In2PCl (P-6m2)

The starting structure is that of GaSe (P6_3/mmc), with Se replaced by equal parts of P and Cl and Ga replaced by In in one ordered arrangement.

The geometry is from rev-vdW-DF2 (VASP, 450 eV cutoff) under symmetry constraints. Single-point runs followed with the hybrid HSE06@PBE (GPAW) and r2SCAN (VASP).

Computing times, on virtual CPUs of a shared server
Method | k-points | One run
rev-vdW-DF2 (VASP) | 7×7×2 | not given
r2SCAN (VASP) | 7×7×2 | not given
HSE06@PBE (GPAW) | 4×4×1 | 72 s on 2 CPUs
One run is the wall time to compute the 8-atom cell from scratch, at fixed geometry with those k-points, plus any analysis of its bands, orbitals and charges, which differs between methods.

A machine-learned potential finds that this structure, once disturbed, distorts and gains at least 210 meV per atom. The formation energy's elemental references include orthorhombic P.

Band gap (eV): rev-vdW-DF2 gives 0.67, HSE06@PBE gives 1.19, r2SCAN gives 0.88
Formation energy (eV/atom): rev-vdW-DF2 gives −0.262
Volume per atom (Å³): rev-vdW-DF2 gives 34.08
Harmonic-mean electron mass (m_e): r2SCAN gives 0.882
Harmonic-mean hole mass (m_e): rev-vdW-DF2 gives 1.33, r2SCAN gives 1.31

In rev-vdW-DF2 the gap is direct; the valence edge is mainly P p; the conduction edge is mainly In p.

The crystal is hexagonal (P-6m2). Its primitive cell in POSCAR format:
In2PCl
1.0
4.1889 0 0
-2.0945 3.6277 0
0 0 17.9388
P Cl In
2 2 4
Direct
0 0 0.364
0 0 0.636
0.3333 0.6667 0.8023
0.3333 0.6667 0.1977
0 0 0.8859
0.3333 0.6667 0.3967
0.3333 0.6667 0.6033
0 0 0.1141